Crystal record: PtTiTe2Se2 (P3m1)

PtTiTe2Se2 was built from PtPdTe2Se2 (P3m1; itself made from PdTeSe by substitution) by replacing Pd by Ti.

VASP relaxed the cell in PBE+D3(BJ), with PBE PAW potentials (Ti_sv, Se, Te, Pt), a 500 eV cutoff, Gaussian smearing of 0.1 eV. That geometry also served for r2SCAN (VASP).

Computing times, on virtual CPUs of a shared server
Method | k-points | One run
PBE+D3(BJ) (VASP) | 10×10×2 | 4.1 min on 4 CPUs
r2SCAN (VASP) | 10×10×2 | 30 min on 4 CPUs
One run is the wall time to compute the 12-atom cell from scratch, at fixed geometry with those k-points, plus any analysis of its bands, orbitals and charges, which differs between methods.

The density of states is a broadened average over interpolated bands, and can be 20% or more from the value at the Fermi level itself. The orbitals' densities at the program's own Fermi level add up to more than the PBE+D3(BJ) density of states. Two such values in three are over 10% too low, and some by half.

data_PtTiTe2Se2
_symmetry_space_group_name_H-M 'P3m1'
_symmetry_Int_Tables_number 156
_cell_length_a 3.781
_cell_length_b 3.781
_cell_length_c 22.227
_cell_angle_alpha 90
_cell_angle_beta 90
_cell_angle_gamma 120
loop_
_atom_site_label
_atom_site_fract_x
_atom_site_fract_y
_atom_site_fract_z
Se1 0.3333 0.6667 0.9436
Se2 0.3333 0.6667 0.6737
Se3 0.3333 0.6667 0.4282
Se4 0.3333 0.6667 0.1969
Ti1 0.6667 0.3333 0.0044
Ti2 0.6667 0.3333 0.7362
Te1 0 0 0.8147
Te2 0 0 0.5538
Te3 0 0 0.3218
Te4 0 0 0.0833
Pt1 0.6667 0.3333 0.4872
Pt2 0.6667 0.3333 0.2563

Method | Formation energy (eV/atom) | Volume per atom (Å³) | Density of states within 0.4 eV of E_F (states/eV per atom)
PBE+D3(BJ) | −0.611 | 22.93 | 0.41
r2SCAN | n/a | n/a | 0.35

It has no band gap in PBE+D3(BJ).